Relaxed structures: AlPO4

In AlPO4, every O atom was replaced by S or Se. Each began in the structure of AlPO4, and the atoms and the lattice relaxed within its symmetry.

AlPSe4 (I-4), relaxed in LDA (Quantum ESPRESSO):
{"group": "I-4", "cell": {"a": 5.628, "c": 9.156}, "sites": [["Al", "2a", 0, 0, 0], ["P", "2c", 0, 0.5, 0.25], ["Se", "8g", 0.2179, 0.752, 0.3792]]}
